Crystal record: HgMg2SeTe2 (I-4m2)

This crystal was derived from HgZn2SeTe2 (I-4m2; itself made from ZnTe by substitution) by replacing Zn by Mg.

Method
PBE: plane-wave DFT (VASP), gave the structure
HSE06@PBE: hybrid DFT (GPAW), at the PBE geometry
PET-OMat-S: machine-learned potential, relaxed for itself
r2SCAN: meta-GGA DFT (GPAW), at the PBE geometry

Computing times, on virtual CPUs of a shared server
Method | k-points | One run
PBE (VASP) | 6×6×6 | not given
r2SCAN (GPAW) | 6×6×6 | 20 min on 4 CPUs
HSE06@PBE (GPAW) | 4×4×4 | 9.8 min on 4 CPUs
PET-OMat-S | n/a | under 1 s on 1 CPU
One run is the wall time to compute the 6-atom cell from scratch, at fixed geometry with those k-points, plus any analysis of its bands, orbitals and charges, which differs between methods.

Spin-orbit coupling is left out of the properties listed below, though the crystal holds Hg and Te.

Structure
The crystal is tetragonal (I-4m2). Its primitive cell in fractional coordinates:
a, b, c = 4.55, 4.55, 9.952 Å; α, β, γ = 103.21°, 76.79°, 90°
Mg 0.6782 0.3218 0.6436
Mg 0.3218 0.6782 0.3564
Se 0.75 0.75 0.5
Te 0.0918 0.4082 0.8164
Te 0.4082 0.0918 0.1836
Hg 0 0 0

Mg has 2 Se at 2.65 and 2 Te at 2.80 Å; Hg has 4 Te at 2.86 Å.

Properties
Property | Method and value
Band gap (eV) | PBE gives 0.72, HSE06@PBE gives 1.44, r2SCAN gives 1.22
Formation energy (eV/atom) | PBE gives −0.735, PET-OMat-S gives −0.737
Volume per atom (Å³) | PBE gives 32.49, PET-OMat-S gives 32.53
Bulk modulus (GPa) | PBE gives 37, PET-OMat-S gives 37
Harmonic-mean electron mass (m_e) | PBE gives 0.091
Harmonic-mean hole mass (m_e) | PBE gives 0.24

In PBE the gap is direct; the valence edge is mainly Te p; the conduction edge is mainly Hg s and Te s. LDA in the program GPAW disagrees on the volume per atom, giving 30.06 Å³.

Stability
At 0 K, PBE finds no imaginary vibration at the zone centre.